Relaxed structures: MgCu4Sn

A uniaxial stress strained MgCu4Sn along [110]. Positive strain is tensile. The atoms and the rest of the lattice relaxed, so that the only stress is the imposed one.

MgCu4Sn (F-43m), -0.75% uniaxial strain along [110], relaxed in PBE (VASP):
{"group": "Imm2", "cell": {"a": 4.974, "b": 5.02, "c": 7.106}, "sites": [["Cu", "4c", 0.249, 0, 0.6243], ["Cu", "4d", 0, 0.249, 0.3756], ["Mg", "2b", 0, 0.5, 0.7506], ["Sn", "2a", 0, 0, 0.9996]]}

MgCu4Sn (F-43m), +0.75% uniaxial strain along [110], relaxed in PBE (VASP):
{"group": "Imm2", "cell": {"a": 5.004, "b": 5.049, "c": 7.07}, "sites": [["Cu", "4c", 0.2488, 0, 0.3755], ["Cu", "4d", 0, 0.2487, 0.6246], ["Mg", "2b", 0, 0.5, 0.2494], ["Sn", "2a", 0, 0, 0.0004]]}

MgCu4Sn (F-43m), +1.5% uniaxial strain along [110], relaxed in PBE (VASP):
{"group": "Imm2", "cell": {"a": 4.997, "b": 5.087, "c": 7.053}, "sites": [["Cu", "4c", 0.2488, 0, 0.3755], ["Cu", "4d", 0, 0.2486, 0.6247], ["Mg", "2b", 0, 0.5, 0.2489], ["Sn", "2a", 0, 0, 0.0007]]}

MgCu4Sn (F-43m), +1.5% uniaxial strain along [110], other dimensions held, relaxed in PBE (VASP):
{"group": "Imm2", "cell": {"a": 5.012, "b": 5.087, "c": 7.088}, "sites": [["Cu", "4c", 0.2488, 0, 0.3755], ["Cu", "4d", 0, 0.2486, 0.6247], ["Mg", "2b", 0, 0.5, 0.249], ["Sn", "2a", 0, 0, 0.0006]]}
